Relaxed structures: Sr2ZrTiO6

The crystal structure of Sr2ZrTiO6 was changed from P4/mmm to P4mm or I4/m. The composition was held, and the atoms and the lattice relaxed within each structure's symmetry.

Sr2ZrTiO6 (P4mm), unstable to distortion according to a learned potential, relaxed in PBEsol (GPAW):
{"group": "P4mm", "cell": {"a": 4.0, "c": 8.14}, "sites": [["O", "1a", 0, 0, 0.4759], ["O", "1a", 0, 0, 0.9982], ["O", "2c", 0, 0.5, 0.237], ["O", "2c", 0, 0.5, 0.7165], ["Sr", "1b", 0.5, 0.5, 0.0302], ["Sr", "1b", 0.5, 0.5, 0.4975], ["Ti", "1a", 0, 0, 0.2525], ["Zr", "1a", 0, 0, 0.751]]}
